Computed properties of Co2FeMg (Fm-3m)

Co2FeMg was modelled from Co2FeAl (Fm-3m; itself made from CoFe by substitution) by replacing Al by Mg.

VASP relaxed the cell in PBE, with PBE PAW potentials (Mg, Fe, Co), a 450 eV cutoff, Gaussian smearing of 0.1 eV. That geometry also served for r2SCAN (VASP). A copy was also relaxed with the machine-learned potential SevenNet-0 and revPBE (GPAW).

Computing times, on virtual CPUs of a shared server
Method | k-points | One run
PBE (VASP) | 11×11×11 | not given
revPBE (GPAW) | 11×11×11 | 2.7 min on 2 CPUs
r2SCAN (VASP) | 11×11×11 | not given
SevenNet-0 | n/a | under 1 s on 1 CPU
One run is the wall time to compute the 4-atom cell from scratch, at fixed geometry with those k-points, plus any analysis of its bands, orbitals and charges, which differs between methods.

The density of states is a broadened average over interpolated bands, and can be 20% or more from the value at the Fermi level itself. The Fermi velocity is from interpolated bands, which at times puts it 10 to 20% too low. The spins were started parallel, and another order may lie lower.

The crystal is cubic (Fm-3m). Its primitive cell in POSCAR format:
Co2FeMg
1.0
0 4.1087 0
2.9053 2.0543 2.0543
2.9053 2.0543 -2.0543
Mg Fe Co
1 1 2
Direct
0.5 0.5 0.5
0 0 0
0.25 0.25 0.25
0.75 0.75 0.75

Property | PBE | SevenNet-0 | r2SCAN | revPBE
Formation energy (eV/atom) | 0.063 | 0.032 | n/a | 0.066
Spin moment per atom (μB) | 1.20 | n/a | 1.34 | 1.25
Volume per atom (Å³) | 12.26 | 12.43 | n/a | 12.65
Bulk modulus (GPa) | 139 | 167 | n/a | n/a
Density of states at E_F (states/eV per atom) | 0.76 | n/a | 0.90 | 0.83
Shear modulus (GPa) | 65 | 50 | n/a | n/a
Debye temperature from elasticity (K) | 449 | 397 | n/a | n/a
Highest phonon at Γ (cm⁻¹) | 354 | 352 | n/a | n/a
Mean Fermi velocity (10⁵ m/s) | 2.5 | n/a | 2.7 | 2.5

It has no band gap in PBE, and the states at the Fermi level are mainly Co d. The force field EAM disagrees on the volume per atom, giving 14.08 Å³.

At 0 K, PBE finds no imaginary vibration at the zone centre. In PBE it is unstable against its elements.